Relaxed structures: TiNiGe

Films of TiNiGe with (110) faces were cut to different thicknesses. Each has the bulk's composition, and bare surfaces. Indices refer to the conventional cell of the ordered crystal (F-43m). The in-plane lattice was held at the bulk's, and all atoms relaxed.

TiNiGe (F-43m), relaxed in r2SCAN:
{"group": "F-43m", "cell": {"a": 5.619}, "sites": [["Ge", "4b", 0, 0, 0.5], ["Ni", "4c", 0.25, 0.25, 0.25], ["Ti", "4a", 0, 0, 0]]}

The (110) surface of TiNiGe (F-43m), 5.9 Å film, relaxed in r2SCAN:
9
Lattice="5.6188 0 0 0 3.9731 0 0 0 16.9545" pbc="T T F"
Ti 2.808 1.987 6.525
Ge 5.56 1.987 6.509
Ni 4.212 0 6.578
Ti 0.038 0 8.477
Ge 2.817 0 8.477
Ni 1.483 1.987 8.477
Ni 4.212 0 10.376
Ti 2.808 1.987 10.43
Ge 5.56 1.987 10.446

The (110) surface of TiNiGe (F-43m), 5.9 Å film, relaxed in PBEsol:
9
Lattice="5.5923 0 0 0 3.9544 0 0 0 16.9545" pbc="T T F"
Ti 2.799 1.977 6.531
Ge 5.527 1.977 6.528
Ni 4.194 0 6.574
Ti 0.038 0 8.477
Ge 2.811 0 8.477
Ni 1.471 1.977 8.477
Ni 4.194 0 10.38
Ti 2.799 1.977 10.424
Ge 5.527 1.977 10.426

The (110) surface of TiNiGe (F-43m), 5.9 Å film, relaxed in r2SCAN+rVV10:
9
Lattice="5.6034 0 0 0 3.9622 0 0 0 16.9545" pbc="T T F"
Ti 2.797 1.981 6.524
Ge 5.547 1.981 6.512
Ni 4.201 0 6.578
Ti 0.038 0 8.477
Ge 2.812 0 8.477
Ni 1.478 1.981 8.477
Ni 4.201 0 10.376
Ti 2.797 1.981 10.431
Ge 5.547 1.981 10.442

The (110) surface of TiNiGe (F-43m), 7.9 Å film, relaxed in r2SCAN:
12
Lattice="5.6188 0 0 0 3.9731 0 0 0 18.9318" pbc="T T F"
Ti 2.787 1.987 6.535
Ge 5.558 1.987 6.502
Ni 4.209 0 6.58
Ti 0.031 0 8.464
Ge 2.822 0 8.475
Ni 1.448 1.987 8.468
Ni 4.258 0 10.464
Ge 0.013 1.987 10.456
Ti 2.841 1.987 10.467
Ge 2.749 0 12.43
Ti 5.597 0 12.397
Ni 1.399 1.987 12.352

The (110) surface of TiNiGe (F-43m), 7.9 Å film, relaxed in PBEsol:
12
Lattice="5.5923 0 0 0 3.9544 0 0 0 18.9318" pbc="T T F"
Ti 2.78 1.977 6.544
Ge 5.521 1.977 6.529
Ni 4.187 0 6.585
Ti 0.033 0 8.472
Ge 2.814 0 8.483
Ni 1.442 1.977 8.469
Ge 0.018 1.977 10.449
Ni 4.238 0 10.463
Ti 2.829 1.977 10.459
Ni 1.391 1.977 12.347
Ge 2.724 0 12.403
Ti 5.576 0 12.387

The (110) surface of TiNiGe (F-43m), 7.9 Å film, relaxed in r2SCAN+rVV10:
12
Lattice="5.6034 0 0 0 3.9622 0 0 0 18.9318" pbc="T T F"
Ti 2.776 1.981 6.534
Ge 5.542 1.981 6.51
Ni 4.196 0 6.582
Ti 0.033 0 8.467
Ge 2.817 0 8.477
Ni 1.446 1.981 8.471
Ni 4.247 0 10.461
Ge 0.016 1.981 10.454
Ti 2.834 1.981 10.464
Ge 2.74 0 12.422
Ti 5.578 0 12.398
Ni 1.395 1.981 12.35

The (110) surface of TiNiGe (F-43m), 9.9 Å film, relaxed in r2SCAN:
15
Lattice="5.6188 0 0 0 3.9731 0 0 0 20.909" pbc="T T F"
Ti 2.782 1.987 6.527
Ge 5.557 1.987 6.496
Ni 4.204 0 6.572
Ti 0.019 0 8.461
Ge 2.815 0 8.467
Ni 1.45 1.987 8.465
Ni 4.22 0 10.455
Ge 0.02 1.987 10.455
Ti 2.843 1.987 10.455
Ti 0.019 0 12.448
Ge 2.815 0 12.442
Ni 1.45 1.987 12.444
Ni 4.204 0 14.337
Ti 2.782 1.987 14.382
Ge 5.557 1.987 14.413

The (110) surface of TiNiGe (F-43m), 9.9 Å film, relaxed in PBEsol:
15
Lattice="5.5923 0 0 0 3.9544 0 0 0 20.909" pbc="T T F"
Ti 2.774 1.977 6.54
Ge 5.516 1.977 6.528
Ni 4.182 0 6.58
Ti 0.022 0 8.473
Ge 2.807 0 8.479
Ni 1.442 1.977 8.47
Ni 4.205 0 10.455
Ge 0.023 1.977 10.455
Ti 2.831 1.977 10.455
Ti 0.022 0 12.436
Ge 2.807 0 12.43
Ni 1.442 1.977 12.439
Ni 4.182 0 14.329
Ti 2.774 1.977 14.369
Ge 5.516 1.977 14.381

The (110) surface of TiNiGe (F-43m), 9.9 Å film, relaxed in r2SCAN+rVV10:
15
Lattice="5.6034 0 0 0 3.9622 0 0 0 20.909" pbc="T T F"
Ti 2.771 1.981 6.53
Ge 5.54 1.981 6.507
Ni 4.191 0 6.576
Ti 0.021 0 8.466
Ge 2.809 0 8.472
Ni 1.447 1.981 8.47
Ni 4.21 0 10.455
Ge 0.022 1.981 10.455
Ti 2.836 1.981 10.455
Ti 0.021 0 12.443
Ge 2.809 0 12.437
Ni 1.447 1.981 12.439
Ni 4.191 0 14.333
Ti 2.771 1.981 14.379
Ge 5.54 1.981 14.402

The (110) surface of TiNiGe (F-43m), 11.9 Å film, relaxed in r2SCAN:
18
Lattice="5.6188 0 0 0 3.9731 0 0 0 22.8863" pbc="T T F"
Ti 2.781 1.987 6.525
Ge 5.553 1.987 6.493
Ni 4.199 0 6.57
Ti 0.017 0 8.456
Ge 2.813 0 8.466
Ni 1.446 1.987 8.461
Ge 0.015 1.987 10.448
Ni 4.224 0 10.452
Ti 2.831 1.987 10.451
Ti 0.022 0 12.435
Ge 2.824 0 12.438
Ni 1.415 1.987 12.434
Ni 4.255 0 14.425
Ge 0.004 1.987 14.42
Ti 2.826 1.987 14.43
Ni 1.39 1.987 16.317
Ge 2.744 0 16.393
Ti 5.591 0 16.361

The (110) surface of TiNiGe (F-43m), 11.9 Å film, relaxed in PBEsol:
18
Lattice="5.5923 0 0 0 3.9544 0 0 0 22.8863" pbc="T T F"
Ti 2.772 1.977 6.543
Ge 5.513 1.977 6.53
Ni 4.176 0 6.583
Ti 0.018 0 8.474
Ge 2.804 0 8.483
Ni 1.437 1.977 8.471
Ni 4.209 0 10.458
Ge 0.018 1.977 10.453
Ti 2.821 1.977 10.454
Ti 0.025 0 12.432
Ge 2.814 0 12.433
Ni 1.412 1.977 12.428
Ni 4.233 0 14.415
Ge 0.008 1.977 14.403
Ti 2.814 1.977 14.413
Ti 5.568 0 16.343
Ni 1.38 1.977 16.303
Ge 2.717 0 16.356

The (110) surface of TiNiGe (F-43m), 11.9 Å film, relaxed in r2SCAN+rVV10:
18
Lattice="5.6034 0 0 0 3.9622 0 0 0 22.8863" pbc="T T F"
Ti 2.77 1.981 6.53
Ge 5.536 1.981 6.506
Ni 4.186 0 6.577
Ti 0.018 0 8.464
Ge 2.807 0 8.474
Ni 1.442 1.981 8.469
Ni 4.214 0 10.455
Ge 0.016 1.981 10.451
Ti 2.825 1.981 10.453
Ti 0.023 0 12.433
Ge 2.818 0 12.435
Ni 1.413 1.981 12.432
Ni 4.244 0 14.418
Ge 0.005 1.981 14.413
Ti 2.819 1.981 14.422
Ni 1.384 1.981 16.31
Ge 2.735 0 16.38
Ti 5.571 0 16.357
